Mn4PbCr3O12 (Im-3)

The starting structure is that of Mn7CdO12 (Im-3), with the Mn on one of its sites replaced by Cr, and Cd replaced by Pb.

VASP relaxed the atoms and the lattice in PBE+U, with PBE PAW potentials (O, Cr_pv, Mn_pv, Pb_d), a 520 eV cutoff, Gaussian smearing of 0.05 eV, U = 3.7 eV on Cr d, U = 3.9 eV on Mn d and 4×4×4 k-points along the computed cell's own vectors. r2SCAN was run once at that geometry, with no U, from the same starting spins. Its potential for Cr has the 3p shell in the core. The spins are collinear and spin–orbit coupling is left out, so no moment has an orbital part. An atom's moment is the part within a sphere round it, so the atoms' moments needn't add up to the cell's. In a test, such moments on V to Ni lay typically 0.2 to 0.4 μB from measured ordered moments. In a test, a search of spin orders like the one below ended with antiparallel spins for three in four known antiferromagnets, and with parallel ones for seven in eight ferromagnets.

Computing times, on virtual CPUs of a shared server
Method | k-points | Work | Runs | Total CPU time
PBE+U (VASP) | 4×4×4 | 1 cell of 20 atoms, relaxed | 5 | 3.1 h
r2SCAN (VASP) | 4×4×4 | 1 cell of 20 atoms, fixed geometry | 1 | 18 min
A total includes any relaxation, mostly from another method's geometry, and further runs for band edges, spin states, other properties or references, whose cells and meshes can differ.

A machine-learned potential finds that the relaxed structure, once disturbed, distorts and gains about 46 meV per atom or more. In a metal, r2SCAN tends to overstate moments. The PBE+U formation energy is against the pure elements, each relaxed by the same method but with no U on Cr or Mn. It includes the fitted corrections of Wang et al. (2021) that the Materials Project uses: −0.687 eV for each O, −1.999 eV for each Cr and −1.668 eV for each Mn. In a test on known compounds, such values lay typically 0.05 eV per atom from measured enthalpies, and over 0.18 in one case of ten. It doesn't show whether the crystal is stable against other compounds.

The crystal is cubic, Im-3 (No. 204), with a = 7.554 Å. These and the sites are of the conventional cell, and the computed one has 20 atoms.

Element | Site | Position | Spin moment in PBE+U (μB) | Spin moment in r2SCAN (μB)
O | 24g | 0, 0.1867, 0.3153 | −0.11 | −0.05
Cr | 6b | 0, 0, 1/2 | 3.08 | 3.13
Mn | 8c | 1/4, 1/4, 1/4 | 3.87 | 3.62
Pb | 2a | 0, 0, 0 | 0.00 | 0.00

Property | Method and value
Net spin moment of the 20-atom cell | PBE+U gives 24.00 μB, r2SCAN gives 24.00 μB
Formation energy | PBE+U gives −1.895 eV/atom
Volume | PBE+U gives 10.77 Å³ per atom

In PBE+U the state given has parallel spins, and no gap or one of under 0.1 eV. Its spins started with sizes of 4 μB on Cr and 5 μB on Mn. The crystal was first relaxed from a start with parallel spins, and two other patterns of signs were then tried at that geometry. The first state is the one given. The nearest other had antiparallel spins that don't cancel, with a net moment of 6.00 μB for this cell, and lay 62 meV per atom of Cr or Mn above it. An order that wasn't tried may lie lower. The relaxation kept the symmetry of the atoms and their starting spins. Any distortions of under 0.02 Å were then averaged out.